Relaxed structures: Mg3Pt2PdGa3

In Mg3Pt2PdGa3, every Pd atom was replaced by Cu, Zn or Au. Each began in the structure of Mg3Pt2PdGa3, and the atoms and the lattice relaxed within its symmetry.

Mg3Pt2PdGa3 (P-62m), relaxed in PBEsol (our DFT code):
{"group": "P-62m", "cell": {"a": 6.857, "c": 3.679}, "sites": [["Ga", "3g", 0, 0.7359, 0.5], ["Mg", "3f", 0, 0.4034, 0], ["Pd", "1a", 0, 0, 0], ["Pt", "2d", "1/3", "2/3", 0.5]]}

Mg3Pt2PdGa3 (P-62m), relaxed in AM05 (VASP):
{"group": "P-62m", "cell": {"a": 6.852, "c": 3.677}, "sites": [["Ga", "3g", 0, 0.7361, 0.5], ["Mg", "3f", 0, 0.4036, 0], ["Pd", "1a", 0, 0, 0], ["Pt", "2d", "1/3", "2/3", 0.5]]}

Mg3Pt2PdGa3 (P-62m), relaxed in r2SCAN+SOC (our DFT code):
{"group": "P-62m", "cell": {"a": 6.876, "c": 3.682}, "sites": [["Ga", "3g", 0, 0.7342, 0.5], ["Mg", "3f", 0, 0.4029, 0], ["Pd", "1a", 0, 0, 0], ["Pt", "2d", "1/3", "2/3", 0.5]]}

Mg3Pt2PdGa3 (P-62m), relaxed in HSEsol (our DFT code):
{"group": "P-62m", "cell": {"a": 6.822, "c": 3.684}, "sites": [["Ga", "3g", 0, 0.737, 0.5], ["Mg", "3f", 0, 0.4045, 0], ["Pd", "1a", 0, 0, 0], ["Pt", "2d", "1/3", "2/3", 0.5]]}

Mg3Pt2PdGa3 (P-62m), relaxed in HSE06 (our DFT code):
{"group": "P-62m", "cell": {"a": 6.883, "c": 3.712}, "sites": [["Ga", "3g", 0, 0.7362, 0.5], ["Mg", "3f", 0, 0.4044, 0], ["Pd", "1a", 0, 0, 0], ["Pt", "2d", "1/3", "2/3", 0.5]]}

Mg3Pt2CuGa3 (P-62m), relaxed in PBEsol (our DFT code) (doubtful: the k-mesh, or the interpolation on it, may be too coarse):
{"group": "P-62m", "cell": {"a": 6.946, "c": 3.476}, "sites": [["Cu", "1a", 0, 0, 0], ["Ga", "3g", 0, 0.7373, 0.5], ["Mg", "3f", 0, 0.3964, 0], ["Pt", "2d", "1/3", "2/3", 0.5]]}

Mg3Pt2CuGa3 (P-62m), relaxed in r2SCAN+SOC (our DFT code) (doubtful: the k-mesh, or the interpolation on it, may be too coarse):
{"group": "P-62m", "cell": {"a": 6.93, "c": 3.519}, "sites": [["Cu", "1a", 0, 0, 0], ["Ga", "3g", 0, 0.7376, 0.5], ["Mg", "3f", 0, 0.3979, 0], ["Pt", "2d", "1/3", "2/3", 0.5]]}

Mg3Pt2CuGa3 (P-62m), relaxed in HSE06 (our DFT code) (doubtful: the k-mesh, or the interpolation on it, may be too coarse):
{"group": "P-62m", "cell": {"a": 6.989, "c": 3.512}, "sites": [["Cu", "1a", 0, 0, 0], ["Ga", "3g", 0, 0.7359, 0.5], ["Mg", "3f", 0, 0.3984, 0], ["Pt", "2d", "1/3", "2/3", 0.5]]}

Mg3Pt2ZnGa3 (P-62m), relaxed in PBEsol (our DFT code):
{"group": "P-62m", "cell": {"a": 7.398, "c": 3.05}, "sites": [["Ga", "3g", 0, 0.7059, 0.5], ["Mg", "3f", 0, 0.3801, 0], ["Pt", "2d", "1/3", "2/3", 0.5], ["Zn", "1a", 0, 0, 0]]}

Mg3Pt2ZnGa3 (P-62m), relaxed in GAM (VASP):
{"group": "P-62m", "cell": {"a": 7.651, "c": 2.997}, "sites": [["Ga", "3g", 0, 0.7007, 0.5], ["Mg", "3f", 0, 0.371, 0], ["Pt", "2d", "1/3", "2/3", 0.5], ["Zn", "1a", 0, 0, 0]]}

Mg3Pt2ZnGa3 (P-62m), relaxed in r2SCAN+SOC (our DFT code):
{"group": "P-62m", "cell": {"a": 7.404, "c": 3.067}, "sites": [["Ga", "3g", 0, 0.7053, 0.5], ["Mg", "3f", 0, 0.3802, 0], ["Pt", "2d", "1/3", "2/3", 0.5], ["Zn", "1a", 0, 0, 0]]}

Mg3Pt2ZnGa3 (P-62m), relaxed in HSEsol (our DFT code):
{"group": "P-62m", "cell": {"a": 7.399, "c": 3.026}, "sites": [["Ga", "3g", 0, 0.7041, 0.5], ["Mg", "3f", 0, 0.3801, 0], ["Pt", "2d", "1/3", "2/3", 0.5], ["Zn", "1a", 0, 0, 0]]}

Mg3Pt2ZnGa3 (P-62m), relaxed in HSE06 (our DFT code):
{"group": "P-62m", "cell": {"a": 7.459, "c": 3.063}, "sites": [["Ga", "3g", 0, 0.7036, 0.5], ["Mg", "3f", 0, 0.3806, 0], ["Pt", "2d", "1/3", "2/3", 0.5], ["Zn", "1a", 0, 0, 0]]}

Mg3Pt2AuGa3 (P-62m), relaxed in PBEsol (our DFT code) (doubtful: the k-mesh, or the interpolation on it, may be too coarse):
{"group": "P-62m", "cell": {"a": 6.889, "c": 3.758}, "sites": [["Au", "1a", 0, 0, 0], ["Ga", "3g", 0, 0.729, 0.5], ["Mg", "3f", 0, 0.4062, 0], ["Pt", "2d", "1/3", "2/3", 0.5]]}

Mg3Pt2AuGa3 (P-62m), relaxed in AM05 (VASP) (doubtful: the k-mesh, or the interpolation on it, may be too coarse):
{"group": "P-62m", "cell": {"a": 6.883, "c": 3.754}, "sites": [["Au", "1a", 0, 0, 0], ["Ga", "3g", 0, 0.7294, 0.5], ["Mg", "3f", 0, 0.4065, 0], ["Pt", "2d", "1/3", "2/3", 0.5]]}

Mg3Pt2AuGa3 (P-62m), relaxed in r2SCAN+SOC (our DFT code) (doubtful: the k-mesh, or the interpolation on it, may be too coarse):
{"group": "P-62m", "cell": {"a": 6.819, "c": 3.859}, "sites": [["Au", "1a", 0, 0, 0], ["Ga", "3g", 0, 0.7327, 0.5], ["Mg", "3f", 0, 0.4093, 0], ["Pt", "2d", "1/3", "2/3", 0.5]]}

Mg3Pt2AuGa3 (P-62m), relaxed in HSEsol (our DFT code) (doubtful: the k-mesh, or the interpolation on it, may be too coarse):
{"group": "P-62m", "cell": {"a": 6.873, "c": 3.742}, "sites": [["Au", "1a", 0, 0, 0], ["Ga", "3g", 0, 0.7292, 0.5], ["Mg", "3f", 0, 0.4066, 0], ["Pt", "2d", "1/3", "2/3", 0.5]]}

Mg3Pt2AuGa3 (P-62m), relaxed in HSE06 (our DFT code) (doubtful: the k-mesh, or the interpolation on it, may be too coarse):
{"group": "P-62m", "cell": {"a": 6.931, "c": 3.777}, "sites": [["Au", "1a", 0, 0, 0], ["Ga", "3g", 0, 0.7285, 0.5], ["Mg", "3f", 0, 0.4064, 0], ["Pt", "2d", "1/3", "2/3", 0.5]]}
